Crystal record: Rh2Co2CuNi (P3m1)

Rh2Co2CuNi was built from RhCoCu (P63mc; itself made from Co by substitution) by making a 1 + 1 superlattice of Cu and Ni (0001) planes.

PBEsol: plane-wave DFT (our DFT code), gave the structure
PET-OMat-S: machine-learned potential, relaxed for itself
r2SCAN: meta-GGA DFT (VASP), at the PBEsol geometry
rVV10: plane-wave DFT (VASP), relaxed for itself

Computing times, on virtual CPUs of a shared Intel Xeon (Granite Rapids) server
Method | k-points | One run
PBEsol (our DFT code) | 17×17×3 | 90 s on 4 CPUs
rVV10 (VASP) | 17×17×3 | not given
r2SCAN (VASP) | 17×17×3 | not given
PET-OMat-S | n/a | under 1 s on 1 CPU
One run is the wall time to compute the 6-atom cell from scratch, at fixed geometry with those k-points, plus any analysis of its bands, orbitals and charges, which differs between methods.

The density of states is a broadened average over interpolated bands, and can be 20% or more from the value at the Fermi level itself. The spins were started parallel, and another order may lie lower.

The crystal is trigonal, P3m1 (No. 156), with a = 2.586 Å, c = 12.330 Å. Its sites are Co 1c (2/3, 1/3, 0.2446), 1b (1/3, 2/3, 0.7509); Ni 1b (1/3, 2/3, 0.0890); Cu 1c (2/3, 1/3, 0.5877); Rh 1b (1/3, 2/3, 0.4110), 1c (2/3, 1/3, 0.9168).

Property | Method and value
Formation energy (eV/atom) | PBEsol gives 0.090, PET-OMat-S gives 0.075, rVV10 gives 0.081
Spin moment per atom (μB) | PBEsol gives 0.90, r2SCAN gives 1.01, rVV10 gives 0.92
Volume per atom (Å³) | PBEsol gives 11.90, PET-OMat-S gives 12.37, rVV10 gives 12.70
Bulk modulus (GPa) | PET-OMat-S gives 186
Density of states within 0.4 eV of E_F (states/eV per atom) | PBEsol gives 1.11, r2SCAN gives 0.78, rVV10 gives 1.17

It has no band gap in PBEsol, and the states at the Fermi level are mainly Co d, Rh d and Ni d.

At 0 K, PET-OMat-S finds no imaginary vibration at the zone centre. In PBEsol it is unstable against its elements.